Relaxed structures: Ge3Si

Films of Ge3Si with (10-10) faces were cut to different thicknesses. Hydrogen caps every broken bond. The in-plane lattice was held at the bulk's, and all atoms relaxed.

The (10-10) surface of Ge3Si (P63mc), 3.4 Å film, hydrogen-capped, relaxed in PBEsol (GPAW):
16
Lattice="3.9642 0 0 0 13.0152 0 0 0 18.215" pbc="T T F"
H 0 8.027 6.539
H 0 11.458 6.557
H 1.982 1.734 7.645
H 1.982 4.782 7.703
Ge 0 8.569 8.002
Si 0 10.969 7.982
Ge 1.982 11.795 9.035
Ge 1.982 1.205 9.113
Ge 1.982 7.713 9.102
Ge 1.982 5.287 9.18
Ge 0 2.061 10.213
Si 0 4.461 10.233
H 1.982 11.29 10.512
H 1.982 8.241 10.57
H 0 1.52 11.676
H 0 4.95 11.658

The (10-10) surface of Ge3Si (P63mc), 6.9 Å film, hydrogen-capped, relaxed in PBEsol (GPAW):
24
Lattice="3.9642 0 0 0 13.0152 0 0 0 21.6482" pbc="T T F"
H 0 8.068 6.507
H 0 11.5 6.62
H 1.982 1.688 7.635
H 1.982 4.76 7.685
Ge 0 8.571 7.988
Si 0 10.976 8.035
Ge 1.982 1.202 9.124
Ge 1.982 7.715 9.112
Ge 1.982 11.775 9.133
Ge 1.982 5.274 9.164
Ge 0 2.059 10.248
Si 0 4.475 10.257
Ge 1.982 8.566 11.4
Si 1.982 10.982 11.391
Ge 0 1.207 12.536
Ge 0 5.267 12.515
Ge 0 7.71 12.524
Ge 0 11.782 12.485
Si 1.982 4.469 13.613
Ge 1.982 2.063 13.66
H 0 8.195 14.013
H 0 11.267 13.963
H 1.982 4.992 15.028
H 1.982 1.56 15.142

The (10-10) surface of Ge3Si (P63mc), 10.3 Å film, hydrogen-capped, relaxed in PBEsol (GPAW):
32
Lattice="3.9642 0 0 0 13.0152 0 0 0 25.0814" pbc="T T F"
H 0 8.084 6.488
H 0 11.517 6.637
H 1.982 1.669 7.623
H 1.982 4.743 7.706
Ge 0 8.574 7.975
Si 0 10.978 8.048
Ge 1.982 1.2 9.118
Ge 1.982 7.717 9.098
Ge 1.982 5.277 9.178
Ge 1.982 11.774 9.151
Ge 0 2.062 10.238
Si 0 4.478 10.274
Ge 1.982 8.561 11.392
Si 1.982 10.983 11.414
Ge 0 1.211 12.531
Ge 0 5.264 12.543
Ge 0 11.772 12.539
Ge 0 7.719 12.55
Ge 1.982 2.053 13.689
Si 1.982 4.476 13.668
Ge 0 8.57 14.843
Si 0 10.986 14.807
Ge 1.982 5.266 15.931
Ge 1.982 11.785 15.903
Ge 1.982 1.209 15.984
Ge 1.982 7.708 15.964
Si 0 4.471 17.034
Ge 0 2.066 17.107
H 1.982 11.25 17.376
H 1.982 8.176 17.458
H 0 5.009 18.444
H 0 1.577 18.593
